Relaxed structures: Nb2CO

Shear strain was applied to Nb2CO between [11-20] and [1-100]. The strain is the decrease of the right angle between them, in hundredths of a radian. Only the atoms relaxed in the strained cells.

Nb2CO (P-6m2), +1.5% shear strain between [11-20] and [1-100], relaxed in PBE (VASP):
{"group": "Pm", "cell": {"a": 2.968, "b": 5.886, "c": 2.987, "beta": 119.35}, "sites": [["C", "1a", 0.9999, 0, 0.0011], ["Nb", "2c", 0.3334, 0.2412, 0.666], ["O", "1b", 0, 0.5, 0.0002]]}

Nb2CO (P-6m2), +3% shear strain between [11-20] and [1-100], relaxed in PBE (VASP):
{"group": "Pm", "cell": {"a": 2.948, "b": 5.886, "c": 2.987, "beta": 118.71}, "sites": [["C", "1a", 0.9997, 0, 0.0019], ["Nb", "2c", 0.3336, 0.2412, 0.6656], ["O", "1b", 0.9999, 0.5, 0.0003]]}

Nb2CO (P-6m2), +4.5% shear strain between [11-20] and [1-100], relaxed in PBE (VASP):
{"group": "Pm", "cell": {"a": 2.929, "b": 5.886, "c": 2.988, "beta": 118.05}, "sites": [["C", "1a", 0.9995, 0, 0.0026], ["Nb", "2c", 0.3337, 0.2411, 0.6652], ["O", "1b", 0.9997, 0.5, 0.0004]]}
